Relaxed structures: AgGaO2

In AgGaO2, a fraction x of the Ga atoms was replaced by Al. Every composition used one cell of 16 atoms with 4 of these sites, and the atoms and the lattice relaxed.

Ag2AlGaO4 (P2/m), relaxed in PBEsol (VASP):
{"group": "P2/m", "cell": {"a": 5.092, "b": 2.933, "c": 6.359, "beta": 105.43}, "sites": [["Ag", "1a", 0, 0, 0], ["Ag", "1e", 0.5, 0.5, 0], ["Al", "1g", 0.5, 0, 0.5], ["Ga", "1f", 0, 0.5, 0.5], ["O", "2m", 0.1234, 0, 0.3393], ["O", "2n", 0.3964, 0.5, 0.6599]]}

AgAlO2 (R-3m), relaxed in PBEsol (VASP):
{"group": "R-3m", "cell": {"a": 2.882, "c": 18.271}, "sites": [["Ag", "3a", 0, 0, 0], ["Al", "3b", 0, 0, 0.5], ["O", "6c", 0, 0, 0.1143]]}
